Crystal record: Sr2VPtO6 (P4/mmm)

Sr2VPtO6 was derived from Sr2FeNiO6 (P4/mmm; itself made from SrCoO3 by substitution) by replacing Ni by Pt, then replacing Fe by V.

Method
The geometry is from PBE (VASP, 520 eV cutoff) under symmetry constraints. Values from the machine-learned potential PET-OMat-S follow a separate relaxation.

Computing times, on virtual CPUs of a shared server
Method | k-points | One run
PBE (VASP) | 8×8×4 | 2.8 min on 6 CPUs
LAK (VASP) | 8×8×4 | 6.3 min on 8 CPUs
PET-OMat-S | n/a | under 1 s on 1 CPU
One run is the wall time to compute the 10-atom cell from scratch, at fixed geometry with those k-points, plus any analysis of its bands, orbitals and charges, which differs between methods.

A machine-learned potential finds that this structure, once disturbed, distorts and gains at least 58 meV per atom. The density of states is a broadened average over interpolated bands, and can be 20% or more from the value at the Fermi level itself. The orbitals' densities at the program's own Fermi level add up to more than the PBE density of states. Two such values in three are over 10% too low, and some by half. PBE often misses the gap of magnetic compounds like this one. The spins were started parallel, and another order may lie lower.

Structure
The crystal is tetragonal, P4/mmm (No. 123), with a = 4.049 Å, c = 7.600 Å. Its sites are O 2f (0, 1/2, 0), 2h (1/2, 1/2, 0.261), 2e (0, 1/2, 1/2); V 1d (1/2, 1/2, 1/2); Pt 1c (1/2, 1/2, 0); Sr 2g (0, 0, 0.247).

Properties
Property | PBE | PET-OMat-S
Formation energy (eV/atom) | −2.066 | n/a
Spin moment per atom (μB) | 0.02 | n/a
Volume per atom (Å³) | 12.46 | 12.57
Bulk modulus (GPa) | n/a | 165
Density of states at E_F (states/eV per atom) | 0.17 | n/a

It has no band gap in PBE, and the states at the Fermi level are mainly V d and Pt d.

Stability
At 0 K, PET-OMat-S finds it unstable, with imaginary vibration at the zone centre (down to 252i cm⁻¹).